Relaxed structures: GaAlPAs

One point defect at a time was put into GaAlPAs: As-on-Al antisite; Al-on-P antisite. The perfect cell has 36 atoms. Its lattice was held, and the atoms relaxed.

A neutral As-on-Al antisite in GaAlPAs (P3m1), 36-atom cell, relaxed in r2SCAN (VASP):
{"group": "R3m", "cell": {"a": 11.775, "c": 19.395}, "sites": [["Al", "3a", 0, 0, 0.2187], ["Al", "3a", 0, 0, 0.5546], ["Al", "18c", 0.0005, 0.3359, 0.8862], ["As", "3a", 0, 0, 0.0159], ["As", "3a", 0, 0, 0.3463], ["As", "3a", 0, 0, 0.6825], ["As", "3a", 0, 0, 0.8833], ["As", "18c", 0.0011, 0.334, 0.0129], ["Ga", "9b", 0.2208, 0.4417, 0.7244], ["Ga", "9b", 0.221, 0.4419, 0.3917], ["Ga", "9b", 0.2216, 0.1108, 0.3924], ["P", "9b", 0.2145, 0.4289, 0.5128], ["P", "9b", 0.2217, 0.1108, 0.5145], ["P", "9b", 0.2222, 0.1111, 0.1802]]}

A neutral As-on-Al antisite in GaAlPAs (P3m1), 36-atom cell, relaxed in PBEsol (VASP):
{"group": "R3m", "cell": {"a": 11.769, "c": 19.366}, "sites": [["Al", "3a", 0, 0, 0.2185], ["Al", "3a", 0, 0, 0.5546], ["Al", "18c", 0.0006, 0.3361, 0.8861], ["As", "3a", 0, 0, 0.0155], ["As", "3a", 0, 0, 0.3463], ["As", "3a", 0, 0, 0.6827], ["As", "3a", 0, 0, 0.8829], ["As", "18c", 0.0011, 0.3341, 0.0131], ["Ga", "9b", 0.221, 0.4419, 0.7243], ["Ga", "9b", 0.2211, 0.4422, 0.3919], ["Ga", "9b", 0.2216, 0.1108, 0.3924], ["P", "9b", 0.2151, 0.4301, 0.5131], ["P", "9b", 0.2215, 0.1108, 0.5144], ["P", "9b", 0.2221, 0.111, 0.1799]]}

A neutral Al-on-P antisite in GaAlPAs (P3m1), 36-atom cell, spin-polarized, relaxed in r2SCAN (VASP):
{"group": "R3m", "cell": {"a": 11.775, "c": 19.395}, "sites": [["Al", "3a", 0, 0, 0.7354], ["Al", "9b", 0.0973, 0.5486, 0.4456], ["Al", "9b", 0.11, 0.555, 0.1071], ["Al", "9b", 0.111, 0.222, 0.1081], ["As", "9b", 0.1085, 0.5542, 0.5708], ["As", "9b", 0.1098, 0.5549, 0.2331], ["As", "9b", 0.111, 0.5555, 0.902], ["Ga", "3a", 0, 0, 0.2806], ["Ga", "3a", 0, 0, 0.6105], ["Ga", "3a", 0, 0, 0.9465], ["Ga", "18c", 0.0002, 0.3315, 0.614], ["P", "3a", 0, 0, 0.0692], ["P", "3a", 0, 0, 0.4028], ["P", "18c", 0.0001, 0.3351, 0.7358]]}

A neutral Al-on-P antisite in GaAlPAs (P3m1), 36-atom cell, spin-polarized, relaxed in PBEsol (VASP) (doubtful):
{"group": "R3m", "cell": {"a": 11.769, "c": 19.366}, "sites": [["Al", "3a", 0, 0, 0.7348], ["Al", "9b", 0.0976, 0.5488, 0.4468], ["Al", "9b", 0.1097, 0.5548, 0.1065], ["Al", "9b", 0.1111, 0.5555, 0.7745], ["As", "9b", 0.108, 0.554, 0.5719], ["As", "9b", 0.1104, 0.5552, 0.2324], ["As", "9b", 0.1109, 0.5555, 0.902], ["Ga", "3a", 0, 0, 0.2806], ["Ga", "3a", 0, 0, 0.6114], ["Ga", "3a", 0, 0, 0.9468], ["Ga", "18c", 0.0003, 0.3306, 0.614], ["P", "3a", 0, 0, 0.0693], ["P", "3a", 0, 0, 0.4024], ["P", "18c", 0.0003, 0.3342, 0.7355]]}
